Crystal record: TiW2NiSi4 (Pm)

The starting structure is that of TiSi (Pnma), with 1/2 of the Ti replaced by W and 1/4 of the Ti replaced by Ni in one ordered arrangement.

We optimised the atoms and lattice with plane-wave r2SCAN in our DFT code, keeping the symmetry. For comparison we relaxed it with the hybrid HSE06 (our DFT code), PBEsol (our DFT code) and the machine-learned potential PET-OMat-S.

Computing times, on virtual CPUs of a shared AMD EPYC server
Method | k-points | One run
r2SCAN (our DFT code) | 8×10×7 | 2.1 min on 1 CPU
r2SCAN (VASP) | 8×10×7 | not given
PBEsol (our DFT code) | 8×10×7 | 90 s on 1 CPU
OFR2 (VASP) | 8×10×7 | not given
r2SCAN+rVV10 (our DFT code) | 8×10×7 | 76 s on 1 CPU
HSE06 (our DFT code) | 7×8×6 | 96 s on 4 CPUs
PET-OMat-S | n/a | under 1 s on 1 CPU
One run is the wall time to compute the 8-atom cell from scratch, at fixed geometry with those k-points, plus any analysis of its bands, orbitals and charges, which differs between methods.

The properties listed below are for a state with no moment on Ni. HSE06 tends to make a metal's bands too wide and its moments too large, so a GGA is often nearer to measurement. The density of states is a broadened average over interpolated bands, and can be 20% or more from the value at the Fermi level itself. The k-mesh alone can make changes of about 3% in the density of states, so its trend here is hardly resolved.

The crystal is monoclinic (Pm). Its primitive cell in extended XYZ format, in Å:
8
Lattice="0 -0.9063 4.6878 -4.0083 0 0 0 -5.7939 -0.0774" pbc="T T T"
Si -2.004 -3.851 4.254
Si 0 -2.829 0.979
Si 0 -0.33 1.356
Si -2.004 -1.007 2.7
Ti -2.004 -4.374 1.76
Ni -2.004 -0.604 0.236
W 0 -2.495 3.363
W 0 -5.518 3.871

Property | Method and value
Formation energy (eV/atom) | r2SCAN gives −0.192, HSE06 gives −0.203, PBEsol gives −0.298, PET-OMat-S gives −0.225
Volume per atom (Å³) | r2SCAN gives 13.64, HSE06 gives 13.57, PBEsol gives 13.52, PET-OMat-S gives 13.86
Bulk modulus (GPa) | PBEsol gives 203, PET-OMat-S gives 186
Density of states at E_F (states/eV per atom) | r2SCAN gives 0.61, HSE06 gives 0.49, PBEsol gives 0.67
Shear modulus (GPa) | PBEsol gives 57, PET-OMat-S gives 62
Debye temperature from elasticity (K) | PBEsol gives 355, PET-OMat-S gives 369

It has no band gap in r2SCAN, and the states at the Fermi level are mainly W d and Ti d. It has none in HSE06 either.

At 0 K, PBEsol finds no imaginary vibration at the zone centre.